Relaxed structures: Ga3Al3P5As

The amount of Si in Ga3Al3P5As was varied, by putting it in place of one P atom (site 1 of 5) in cells of 48 and 12 atoms. In each cell the atoms and the lattice relaxed.

Si substituting for P (site 1 of 5) in Ga3Al3P5As (P3m1), 5% Si, spin-polarized, relaxed in PBEsol (VASP):
{"group": "P3m1", "cell": {"a": 7.737, "c": 19.217}, "sites": [["Al", "1a", 0, 0, 0.8344], ["Al", "1c", "2/3", "1/3", 0.3356], ["Al", "1c", "2/3", "1/3", 0.9953], ["Al", "3d", 0.0011, 0.5005, 0.8305], ["Al", "3d", 0.1664, 0.3328, 0.3359], ["Al", "3d", 0.1678, 0.3356, 0.9967], ["As", "1a", 0, 0, 0.043], ["As", "3d", 0.5007, 0.0014, 0.0442], ["Ga", "1a", 0, 0, 0.1705], ["Ga", "1a", 0, 0, 0.5008], ["Ga", "1c", "2/3", "1/3", 0.6654], ["Ga", "3d", 0.1663, 0.3326, 0.6633], ["Ga", "3d", 0.5001, 0.0003, 0.1715], ["Ga", "3d", 0.5004, 0.0008, 0.4994], ["P", "1a", 0, 0, 0.3773], ["P", "1c", "2/3", "1/3", 0.2121], ["P", "1c", "2/3", "1/3", 0.5417], ["P", "1c", "2/3", "1/3", 0.8716], ["P", "3d", 0.0017, 0.5009, 0.7061], ["P", "3d", 0.1665, 0.3329, 0.212], ["P", "3d", 0.1679, 0.3358, 0.5406], ["P", "3d", 0.1679, 0.3359, 0.8739], ["P", "3d", 0.5002, 0.0003, 0.3764], ["Si", "1a", 0, 0, 0.7089]]}

Si substituting for P (site 1 of 5) in Ga3Al3P5As (P3m1), 20% Si, relaxed in PBEsol (VASP):
12
Lattice="1.9273 3.3381 0 -3.8545 0 0 0 0 19.5533" pbc="T T T"
As 0 0 0.915
Ga 0 0 3.358
P -1.927 1.113 4.15
Al -1.927 1.113 6.527
P 0 0 7.322
Ga 0 0 9.686
P -1.927 1.113 10.49
Ga -1.927 1.113 12.829
Si 0 0 13.89
Al 0 0 16.36
P -1.927 1.113 17.18
Al -1.927 1.113 19.54
